Relaxed structures: HfTi4Se10

Hydrostatic pressure was applied to HfTi4Se10. The atoms and the lattice relaxed at each pressure.

HfTi4Se10 (P-3m1), at 1.5 GPa, relaxed in PBE+D3(BJ) (GPAW):
{"group": "P-3m1", "cell": {"a": 3.506, "c": 28.906}, "sites": [["Hf", "1b", 0, 0, 0.5], ["Se", "2d", "1/3", "2/3", 0.1519], ["Se", "2d", "1/3", "2/3", 0.3495], ["Se", "2d", "1/3", "2/3", 0.558], ["Se", "2d", "1/3", "2/3", 0.7568], ["Se", "2d", "1/3", "2/3", 0.9544], ["Ti", "2c", 0, 0, 0.0988], ["Ti", "2c", 0, 0, 0.2964]]}

HfTi4Se10 (P-3m1), at 3 GPa, relaxed in PBE+D3(BJ) (GPAW):
{"group": "P-3m1", "cell": {"a": 3.479, "c": 28.58}, "sites": [["Hf", "1b", 0, 0, 0.5], ["Se", "2d", "1/3", "2/3", 0.1526], ["Se", "2d", "1/3", "2/3", 0.3502], ["Se", "2d", "1/3", "2/3", 0.5589], ["Se", "2d", "1/3", "2/3", 0.7575], ["Se", "2d", "1/3", "2/3", 0.9551], ["Ti", "2c", 0, 0, 0.0988], ["Ti", "2c", 0, 0, 0.2964]]}

HfTi4Se10 (P-3m1), at 4.5 GPa, relaxed in PBE+D3(BJ) (GPAW):
{"group": "P-3m1", "cell": {"a": 3.454, "c": 28.329}, "sites": [["Hf", "1b", 0, 0, 0.5], ["Se", "2d", "1/3", "2/3", 0.1533], ["Se", "2d", "1/3", "2/3", 0.3509], ["Se", "2d", "1/3", "2/3", 0.5597], ["Se", "2d", "1/3", "2/3", 0.7581], ["Se", "2d", "1/3", "2/3", 0.9557], ["Ti", "2c", 0, 0, 0.0988], ["Ti", "2c", 0, 0, 0.2965]]}

HfTi4Se10 (P-3m1), at 6 GPa, relaxed in PBE+D3(BJ) (GPAW):
{"group": "P-3m1", "cell": {"a": 3.43, "c": 28.131}, "sites": [["Hf", "1b", 0, 0, 0.5], ["Se", "2d", "1/3", "2/3", 0.1538], ["Se", "2d", "1/3", "2/3", 0.3514], ["Se", "2d", "1/3", "2/3", 0.5603], ["Se", "2d", "1/3", "2/3", 0.7586], ["Se", "2d", "1/3", "2/3", 0.9562], ["Ti", "2c", 0, 0, 0.0988], ["Ti", "2c", 0, 0, 0.2965]]}
